Relaxed structures: TiFe

In TiFe, one Fe atom in 16 was replaced by Ru, Ag or Pt. All runs used one cell of 32 atoms, in which the atoms and the lattice relaxed.

Ru substituting for Fe in TiFe (Pm-3m), 1 in 16, relaxed in PBEsol (VASP):
{"group": "Fm-3m", "cell": {"a": 11.689}, "sites": [["Fe", "4b", 0, 0, 0.5], ["Fe", "8c", 0.25, 0.25, 0.25], ["Fe", "24d", 0, 0.25, 0.25], ["Fe", "24e", 0, 0, 0.2511], ["Ru", "4a", 0, 0, 0], ["Ti", "32f", 0.1244, 0.1244, 0.3756], ["Ti", "32f", 0.1267, 0.1267, 0.1267]]}

Ag substituting for Fe in TiFe (Pm-3m), 1 in 16, relaxed in PBEsol (VASP):
{"group": "Fm-3m", "cell": {"a": 11.735}, "sites": [["Ag", "4a", 0, 0, 0], ["Fe", "4b", 0, 0, 0.5], ["Fe", "8c", 0.25, 0.25, 0.25], ["Fe", "24d", 0, 0.25, 0.25], ["Fe", "24e", 0, 0, 0.2516], ["Ti", "32f", 0.1236, 0.1236, 0.3764], ["Ti", "32f", 0.129, 0.129, 0.129]]}

Pt substituting for Fe in TiFe (Pm-3m), 1 in 16, relaxed in PBEsol (VASP):
{"group": "Fm-3m", "cell": {"a": 11.712}, "sites": [["Fe", "4b", 0, 0, 0.5], ["Fe", "8c", 0.25, 0.25, 0.25], ["Fe", "24d", 0, 0.25, 0.25], ["Fe", "24e", 0, 0, 0.2502], ["Pt", "4a", 0, 0, 0], ["Ti", "32f", 0.1239, 0.1239, 0.3761], ["Ti", "32f", 0.1287, 0.1287, 0.1287]]}
